Relaxed structures: Mn2Ni3Si

In Mn2Ni3Si, one Si atom in 6 was replaced by Cu, Zn or Sn. All runs used one cell of 36 atoms, in which the atoms and the lattice relaxed.

Mn2Ni3Si (P63/mmc), spin-polarized, relaxed in r2SCAN:
{"group": "P6_3/mmc", "cell": {"a": 4.776, "c": 7.291}, "sites": [["Mn", "4f", "1/3", "2/3", 0.0625], ["Ni", "6h", 0.1698, 0.3397, 0.75], ["Si", "2a", 0, 0, 0]]}

Mn2Ni3Si (P63/mmc), spin-polarized, relaxed in HSE03:
{"group": "P6_3/mmc", "cell": {"a": 4.875, "c": 7.251}, "sites": [["Mn", "4f", "1/3", "2/3", 0.5607], ["Ni", "6h", 0.1691, 0.3383, 0.25], ["Si", "2a", 0, 0, 0]]}

Cu substituting for Si in Mn2Ni3Si (P63/mmc), 1 in 6, spin-polarized, relaxed in r2SCAN:
{"group": "R-3", "cell": {"a": 8.264, "c": 21.978}, "sites": [["Cu", "3a", 0, 0, 0], ["Mn", "18f", 0.0002, 0.6699, 0.9794], ["Mn", "18f", 0.0003, 0.335, 0.8121], ["Ni", "18f", 0.0007, 0.8305, 0.087], ["Ni", "18f", 0.0008, 0.8303, 0.7489], ["Ni", "18f", 0.0009, 0.8306, 0.4166], ["Si", "3b", 0, 0, 0.5], ["Si", "6c", 0, 0, 0.1688], ["Si", "6c", 0, 0, 0.3338]]}

Cu substituting for Si in Mn2Ni3Si (P63/mmc), 1 in 6, spin-polarized, relaxed in PBEsol:
{"group": "R-3", "cell": {"a": 8.124, "c": 21.9}, "sites": [["Cu", "3a", 0, 0, 0], ["Mn", "18f", 0.0007, 0.3312, 0.9792], ["Mn", "18f", 0.0014, 0.6695, 0.1455], ["Ni", "18f", 0.0001, 0.8302, 0.9132], ["Ni", "18f", 0.0004, 0.8295, 0.2513], ["Ni", "18f", 0.001, 0.8305, 0.5834], ["Si", "3b", 0, 0, 0.5], ["Si", "6c", 0, 0, 0.169], ["Si", "6c", 0, 0, 0.3338]]}

Cu substituting for Si in Mn2Ni3Si (P63/mmc), 1 in 6, spin-polarized, relaxed in HSE06:
{"group": "R-3", "cell": {"a": 8.451, "c": 21.794}, "sites": [["Cu", "3a", 0, 0, 0], ["Mn", "18f", 0.0007, 0.6643, 0.1876], ["Mn", "18f", 0.0011, 0.6708, 0.9801], ["Ni", "18f", 0, 0.8312, 0.4162], ["Ni", "18f", 0.0001, 0.8308, 0.749], ["Ni", "18f", 0.0003, 0.17, 0.9117], ["Si", "3b", 0, 0, 0.5], ["Si", "6c", 0, 0, 0.1693], ["Si", "6c", 0, 0, 0.3336]]}

Cu substituting for Si in Mn2Ni3Si (P63/mmc), 1 in 6, spin-polarized, relaxed in HSE03:
{"group": "R-3", "cell": {"a": 8.447, "c": 21.837}, "sites": [["Cu", "3a", 0, 0, 0], ["Mn", "18f", 0.0004, 0.3361, 0.1876], ["Mn", "18f", 0.001, 0.3303, 0.9801], ["Ni", "18f", 0, 0.1693, 0.749], ["Ni", "18f", 0, 0.1689, 0.4163], ["Ni", "18f", 0.0002, 0.8302, 0.9118], ["Si", "3b", 0, 0, 0.5], ["Si", "6c", 0, 0, 0.1692], ["Si", "6c", 0, 0, 0.3336]]}

Zn substituting for Si in Mn2Ni3Si (P63/mmc), 1 in 6, spin-polarized, relaxed in r2SCAN:
{"group": "R-3", "cell": {"a": 8.285, "c": 21.963}, "sites": [["Mn", "18f", 0, 0.3336, 0.3541], ["Mn", "18f", 0.0002, 0.3348, 0.8122], ["Ni", "18f", 0.0001, 0.8301, 0.7492], ["Ni", "18f", 0.0002, 0.8291, 0.087], ["Ni", "18f", 0.0007, 0.8306, 0.4166], ["Si", "3b", 0, 0, 0.5], ["Si", "6c", 0, 0, 0.1684], ["Si", "6c", 0, 0, 0.3337], ["Zn", "3a", 0, 0, 0]]}

Zn substituting for Si in Mn2Ni3Si (P63/mmc), 1 in 6, spin-polarized, relaxed in PBEsol:
{"group": "R-3", "cell": {"a": 8.139, "c": 21.902}, "sites": [["Mn", "18f", 0.0003, 0.6676, 0.3123], ["Mn", "18f", 0.0012, 0.336, 0.8122], ["Ni", "18f", 0.0001, 0.8292, 0.0869], ["Ni", "18f", 0.0004, 0.1701, 0.5833], ["Ni", "18f", 0.0004, 0.1706, 0.2511], ["Si", "3b", 0, 0, 0.5], ["Si", "6c", 0, 0, 0.1687], ["Si", "6c", 0, 0, 0.3338], ["Zn", "3a", 0, 0, 0]]}

Zn substituting for Si in Mn2Ni3Si (P63/mmc), 1 in 6, spin-polarized, relaxed in HSE06:
{"group": "R-3", "cell": {"a": 8.462, "c": 21.797}, "sites": [["Mn", "18f", 0, 0.664, 0.1874], ["Mn", "18f", 0.0002, 0.3342, 0.3533], ["Ni", "18f", 0.0004, 0.1713, 0.9122], ["Ni", "18f", 0.0004, 0.1692, 0.2507], ["Ni", "18f", 0.0007, 0.8317, 0.4164], ["Si", "3b", 0, 0, 0.5], ["Si", "6c", 0, 0, 0.1686], ["Si", "6c", 0, 0, 0.3335], ["Zn", "3a", 0, 0, 0]]}

Zn substituting for Si in Mn2Ni3Si (P63/mmc), 1 in 6, spin-polarized, relaxed in HSE03:
{"group": "R-3", "cell": {"a": 8.46, "c": 21.836}, "sites": [["Mn", "18f", 0.0001, 0.6641, 0.8126], ["Mn", "18f", 0.0002, 0.666, 0.3533], ["Ni", "18f", 0.0004, 0.8291, 0.9122], ["Ni", "18f", 0.0004, 0.8312, 0.2507], ["Ni", "18f", 0.0007, 0.169, 0.4164], ["Si", "3b", 0, 0, 0.5], ["Si", "6c", 0, 0, 0.1686], ["Si", "6c", 0, 0, 0.3335], ["Zn", "3a", 0, 0, 0]]}

Sn substituting for Si in Mn2Ni3Si (P63/mmc), 1 in 6, spin-polarized, relaxed in r2SCAN:
{"group": "R-3", "cell": {"a": 8.314, "c": 22.201}, "sites": [["Mn", "18f", 0.0007, 0.6605, 0.9785], ["Mn", "18f", 0.0008, 0.6649, 0.1879], ["Ni", "18f", 0.0006, 0.1739, 0.9093], ["Ni", "18f", 0.0012, 0.8314, 0.4167], ["Ni", "18f", 0.0013, 0.1703, 0.2515], ["Si", "3b", 0, 0, 0.5], ["Si", "6c", 0, 0, 0.17], ["Si", "6c", 0, 0, 0.334], ["Sn", "3a", 0, 0, 0]]}

Sn substituting for Si in Mn2Ni3Si (P63/mmc), 1 in 6, spin-polarized, relaxed in PBEsol:
{"group": "R-3", "cell": {"a": 8.171, "c": 22.132}, "sites": [["Mn", "18f", 0.0005, 0.3361, 0.1876], ["Mn", "18f", 0.0009, 0.3413, 0.9783], ["Ni", "18f", 0.0006, 0.8272, 0.9088], ["Ni", "18f", 0.0008, 0.17, 0.4168], ["Ni", "18f", 0.0012, 0.8303, 0.2519], ["Si", "3b", 0, 0, 0.5], ["Si", "6c", 0, 0, 0.1708], ["Si", "6c", 0, 0, 0.3342], ["Sn", "3a", 0, 0, 0]]}

Sn substituting for Si in Mn2Ni3Si (P63/mmc), 1 in 6, spin-polarized, relaxed in HSE06:
{"group": "R-3", "cell": {"a": 8.49, "c": 22.016}, "sites": [["Mn", "18f", 0.0009, 0.662, 0.9798], ["Mn", "18f", 0.001, 0.6641, 0.1878], ["Ni", "18f", 0.0009, 0.8321, 0.4164], ["Ni", "18f", 0.0016, 0.1743, 0.9092], ["Ni", "18f", 0.0024, 0.1698, 0.2514], ["Si", "3b", 0, 0, 0.5], ["Si", "6c", 0, 0, 0.1698], ["Si", "6c", 0, 0, 0.3338], ["Sn", "3a", 0, 0, 0]]}

Sn substituting for Si in Mn2Ni3Si (P63/mmc), 1 in 6, spin-polarized, relaxed in HSE03:
{"group": "R-3", "cell": {"a": 8.489, "c": 22.055}, "sites": [["Mn", "18f", 0.0008, 0.339, 0.9797], ["Mn", "18f", 0.0008, 0.3369, 0.1877], ["Ni", "18f", 0.0009, 0.1687, 0.4164], ["Ni", "18f", 0.0015, 0.8273, 0.9092], ["Ni", "18f", 0.0023, 0.8325, 0.2514], ["Si", "3b", 0, 0, 0.5], ["Si", "6c", 0, 0, 0.1698], ["Si", "6c", 0, 0, 0.3339], ["Sn", "3a", 0, 0, 0]]}
